Relaxed structures: AgO

In AgO, every Ag atom was replaced by Cu or Au. Each began in the structure of AgO, and the atoms and the lattice relaxed within its symmetry.

AgO (I41/a), relaxed in r2SCAN:
{"group": "I4_1/a", "origin": 2, "cell": {"a": 6.828, "c": 9.225}, "sites": [["Ag", "8c", 0, 0, 0], ["Ag", "8d", 0, 0, 0.5], ["O", "16f", 0.0836, 0.491, 0.2112]]}

CuO (I41/a), unstable to distortion according to a learned potential, relaxed in r2SCAN:
{"group": "I4_1/a", "origin": 2, "cell": {"a": 6.041, "c": 8.791}, "sites": [["Cu", "8c", 0, 0, 0], ["Cu", "8d", 0, 0, 0.5], ["O", "16f", 0.0719, 0.0055, 0.2899]]}

CuO (I41/a), unstable to distortion according to a learned potential, relaxed in PBEsol:
{"group": "I4_1/a", "origin": 2, "cell": {"a": 6.004, "c": 8.871}, "sites": [["Cu", "8c", 0, 0, 0], ["Cu", "8d", 0, 0, 0.5], ["O", "16f", 0.0726, 0.0067, 0.2921]]}

AuO (I41/a), relaxed in r2SCAN:
{"group": "I4_1/a", "origin": 2, "cell": {"a": 6.821, "c": 9.818}, "sites": [["Au", "8c", 0, 0, 0], ["Au", "8d", 0, 0, 0.5], ["O", "16f", 0.1115, 0.4968, 0.6907]]}

AuO (I41/a), relaxed in PBEsol:
{"group": "I4_1/a", "origin": 2, "cell": {"a": 6.769, "c": 9.78}, "sites": [["Au", "8c", 0, 0, 0], ["Au", "8d", 0, 0, 0.5], ["O", "16f", 0.1086, 0.4981, 0.6924]]}

CuO (I41/a), held on the lattice of AgO, relaxed in r2SCAN:
{"group": "I4_1/a", "origin": 2, "cell": {"a": 6.828, "c": 9.226}, "sites": [["Cu", "8c", 0, 0, 0], ["Cu", "8d", 0, 0, 0.5], ["O", "16f", 0.1387, 0.0007, 0.819]]}

CuO (I41/a), held on the lattice of AgO, relaxed in PBEsol:
{"group": "I4_1/a", "origin": 2, "cell": {"a": 6.756, "c": 9.268}, "sites": [["Cu", "8c", 0, 0, 0], ["Cu", "8d", 0, 0, 0.5], ["O", "16f", 0.1428, 0.0033, 0.3205]]}
